Relaxed structures: Ta3MoN4

Films of Ta3MoN4 with (110) faces were cut to different thicknesses. Each has the bulk's composition, and bare surfaces. Indices refer to the conventional cell of the ordered crystal (P2/m). On the hexagonal axes of the simpler crystal in which Mo and Ta aren't told apart, (110) is of the type {10-10}. The in-plane lattice was held at the bulk's, and all atoms relaxed.

The (110) surface of Ta3MoN4 (P2/m), 5.0 Å film, relaxed in PBEsol:
16
Lattice="5.8003 -0.0006 0 -0.012 5.7412 0 0 0 17.171" pbc="T T F"
N 4.404 0.026 6.683
N 4.373 2.889 6.688
Ta 5.729 4.305 7.32
Ta 3.023 1.44 7.351
Ta 2.983 4.348 7.385
Mo 5.749 1.483 7.484
N 1.475 2.887 8.049
N 1.458 0.024 8.102
N 4.325 1.469 9.122
N 4.342 4.332 9.069
Mo 0.051 2.873 9.687
Ta 2.817 0.008 9.786
Ta 2.777 2.916 9.82
Ta 0.071 0.051 9.851
N 1.427 1.468 10.483
N 1.396 4.331 10.488

The (110) surface of Ta3MoN4 (P2/m), 7.5 Å film, relaxed in PBEsol:
24
Lattice="5.8003 -0.0006 0 -0.012 5.7412 0 0 0 19.6681" pbc="T T F"
N 4.415 0.02 6.705
N 4.407 2.882 6.715
Ta 3.029 1.453 7.325
Ta 3.013 4.329 7.315
Ta 5.783 4.307 7.362
Mo 5.788 1.45 7.454
N 1.5 0.013 8.12
N 1.493 2.883 8.108
N 4.335 1.472 9.011
N 4.339 4.339 8.996
Ta 0.006 0.034 9.834
Ta 2.906 0.034 9.834
Mo 0 2.905 9.834
Ta 2.9 2.904 9.834
N 1.461 1.47 10.672
N 1.465 4.337 10.657
N 4.312 0.055 11.548
N 4.307 2.926 11.56
Mo 0.012 4.359 12.214
Ta 0.016 1.502 12.307
Ta 2.771 4.356 12.343
Ta 2.786 1.48 12.353
N 1.397 0.048 12.963
N 1.392 2.927 12.953

The (110) surface of Ta3MoN4 (P2/m), 7.5 Å film, relaxed in r2SCAN:
24
Lattice="5.8272 -0.0023 0 -0.0137 5.7695 0 0 0 19.6681" pbc="T T F"
N 4.455 0.008 6.687
N 4.451 2.898 6.698
Ta 3.094 1.46 7.29
Ta 3.06 4.346 7.291
Ta 0.006 4.323 7.381
Mo 0.021 1.44 7.471
N 1.541 0.006 8.098
N 1.53 2.891 8.087
N 4.335 1.476 9.005
N 4.341 4.363 8.995
Ta 0.006 0.034 9.834
Ta 2.919 0.033 9.834
Mo -0.001 2.919 9.834
Ta 2.912 2.918 9.834
N 1.484 1.473 10.673
N 1.49 4.36 10.663
N 4.298 0.06 11.57
N 4.295 2.945 11.581
Mo 5.804 4.396 12.197
Ta 5.819 1.513 12.287
Ta 2.765 1.49 12.377
Ta 2.731 4.376 12.378
N 1.384 0.059 12.981
N 1.373 2.938 12.97

The (110) surface of Ta3MoN4 (P2/m), 10.0 Å film, relaxed in PBEsol:
32
Lattice="5.8003 -0.0006 0 -0.012 5.7412 0 0 0 22.1652" pbc="T T F"
N 4.435 0.019 6.7
N 4.422 2.886 6.711
Ta 3.052 1.448 7.332
Ta 3.023 4.328 7.338
Ta 5.78 4.304 7.376
Mo 5.786 1.466 7.499
N 1.494 0.016 8.09
N 1.493 2.878 8.058
N 4.333 1.463 9.024
N 4.363 4.339 9.007
Ta 0.028 0.034 9.843
Ta 2.903 0.023 9.801
Mo 0.018 2.893 9.8
Ta 2.895 2.917 9.815
N 1.466 1.469 10.68
N 1.437 4.327 10.691
N 4.346 0.051 11.486
N 4.363 2.935 11.474
Ta 5.783 1.486 12.323
Ta 2.904 4.345 12.35
Ta 2.908 1.497 12.365
Mo 5.782 4.369 12.365
N 1.479 0.057 13.141
N 1.436 2.922 13.159
N 4.318 1.505 14.076
N 4.307 4.383 14.107
Mo 0.026 0.054 14.666
Ta 2.76 0.072 14.833
Ta 2.777 2.933 14.827
Ta 0.019 2.957 14.79
N 1.376 1.501 15.465
N 1.378 4.375 15.454

The (110) surface of Ta3MoN4 (P2/m), 12.5 Å film, relaxed in PBEsol:
40
Lattice="5.8003 -0.0006 0 -0.012 5.7412 0 0 0 24.6623" pbc="T T F"
N 4.42 0.009 6.703
N 4.41 2.875 6.717
Ta 3.041 1.438 7.325
Ta 3.022 4.317 7.318
Ta 5.791 4.293 7.359
Mo 5.79 1.455 7.468
N 1.497 0.004 8.116
N 1.49 2.872 8.104
N 4.333 1.461 9.008
N 4.354 4.336 9.001
Ta 0.035 0.027 9.84
Ta 2.909 0.025 9.811
Mo 0.029 2.903 9.807
Ta 2.9 2.904 9.824
N 1.46 1.463 10.675
N 1.445 4.328 10.674
N 4.365 0.052 11.489
N 4.356 2.923 11.486
Ta 0.006 1.487 12.331
Ta 2.906 1.486 12.331
Mo 0 4.357 12.331
Ta 2.9 4.357 12.331
N 1.455 0.049 13.176
N 1.447 2.92 13.173
N 4.351 1.509 13.987
N 4.354 4.386 13.988
Ta 2.911 0.069 14.838
Ta 5.777 2.946 14.822
Mo 5.783 0.069 14.855
Ta 2.902 2.947 14.852
N 1.479 1.512 15.654
N 1.445 4.378 15.661
N 4.314 2.969 16.546
N 4.322 0.1 16.558
Mo 0.021 1.518 17.195
Ta 2.77 1.535 17.337
Ta 0.009 4.421 17.303
Ta 2.777 4.396 17.344
N 1.401 0.097 17.945
N 1.391 2.963 17.96

The (110) surface of Ta3MoN4 (P2/m), 12.5 Å film, relaxed in r2SCAN:
40
Lattice="5.8272 -0.0023 0 -0.0137 5.7695 0 0 0 24.6623" pbc="T T F"
N 4.451 2.875 6.688
N 4.442 5.749 6.669
Ta 3.1 1.433 7.288
Ta 3.067 4.323 7.278
Ta 0.011 4.288 7.358
Mo 0.011 1.412 7.475
N 1.52 2.862 8.054
N 1.52 5.749 8.078
N 4.339 1.459 8.99
N 4.358 4.355 8.986
Ta 0.039 0.026 9.823
Ta 2.926 0.018 9.795
Mo 0.033 2.922 9.786
Ta 2.914 2.91 9.808
N 1.471 1.46 10.668
N 1.461 4.347 10.662
N 4.381 0.058 11.482
N 4.368 2.935 11.48
Ta 0.005 1.494 12.331
Ta 2.919 1.493 12.331
Mo -0.002 4.379 12.331
Ta 2.912 4.378 12.331
N 1.469 0.051 13.183
N 1.456 2.928 13.18
N 4.367 1.526 13.994
N 4.363 4.408 14.001
Ta 5.798 2.959 14.839
Ta 2.924 0.075 14.854
Mo 5.804 0.064 14.876
Ta 2.911 2.968 14.867
N 1.498 1.527 15.672
N 1.466 4.4 15.677
N 4.318 0.124 16.608
N 4.304 3.006 16.585
Mo -0.001 1.576 17.187
Ta 5.813 4.467 17.305
Ta 2.737 1.553 17.374
Ta 2.757 4.432 17.385
N 1.387 0.111 17.975
N 1.382 3.006 17.993
